Relaxed structures: MgHfP2

In MgHfP2, one P atom in 14 was replaced by Ge or Se. All runs used one cell of 28 atoms, in which the atoms and the lattice relaxed.

Ge substituting for P in MgHfP2 (R-3m), 1 in 14, relaxed in LDA (VASP):
{"group": "R3", "cell": {"a": 9.736, "c": 18.39}, "sites": [["Ge", "3a", 0, 0, 0.6773], ["Hf", "3a", 0, 0, 0.4278], ["Hf", "9b", 0.0486, 0.8105, 0.0958], ["Hf", "9b", 0.1409, 0.426, 0.4292], ["Mg", "3a", 0, 0, 0.9286], ["Mg", "9b", 0.0497, 0.8033, 0.5941], ["Mg", "9b", 0.1419, 0.4285, 0.9292], ["P", "3a", 0, 0, 0.1772], ["P", "9b", 0.0464, 0.8087, 0.3477], ["P", "9b", 0.0494, 0.8112, 0.8428], ["P", "9b", 0.1434, 0.4296, 0.1764], ["P", "9b", 0.1441, 0.4299, 0.6811]]}

Se substituting for P in MgHfP2 (R-3m), 1 in 14, relaxed in LDA (VASP):
{"group": "R3", "cell": {"a": 9.721, "c": 18.419}, "sites": [["Hf", "3a", 0, 0, 0.4272], ["Hf", "9b", 0.044, 0.8079, 0.0948], ["Hf", "9b", 0.1352, 0.4172, 0.4321], ["Mg", "3a", 0, 0, 0.9299], ["Mg", "9b", 0.0518, 0.803, 0.5925], ["Mg", "9b", 0.1437, 0.4292, 0.9286], ["P", "3a", 0, 0, 0.1768], ["P", "9b", 0.049, 0.8092, 0.3471], ["P", "9b", 0.0494, 0.8133, 0.8425], ["P", "9b", 0.1407, 0.4274, 0.6809], ["P", "9b", 0.1476, 0.4297, 0.1777], ["Se", "3a", 0, 0, 0.678]]}
